Relaxed structures: Hf3ZrO8

A uniaxial stress strained Hf3ZrO8 along [001]. Positive strain is tensile. The atoms and the rest of the lattice relaxed, so that the only stress is the imposed one.

Hf3ZrO8 (I-42m), -3% uniaxial strain along [001], relaxed in PBEsol (VASP):
{"group": "I-42m", "cell": {"a": 5.054, "c": 9.976}, "sites": [["Hf", "2b", 0, 0, 0.5], ["Hf", "4d", 0, 0.5, 0.25], ["O", "8i", 0.2486, 0.2486, 0.6063], ["O", "8i", 0.249, 0.249, 0.3553], ["Zr", "2a", 0, 0, 0]]}

Hf3ZrO8 (I-42m), -3% uniaxial strain along [001], other dimensions held, relaxed in PBEsol (VASP):
{"group": "I-42m", "cell": {"a": 5.036, "c": 9.976}, "sites": [["Hf", "2b", 0, 0, 0.5], ["Hf", "4d", 0, 0.5, 0.25], ["O", "8i", 0.2486, 0.2486, 0.6067], ["O", "8i", 0.2491, 0.2491, 0.3556], ["Zr", "2a", 0, 0, 0]]}
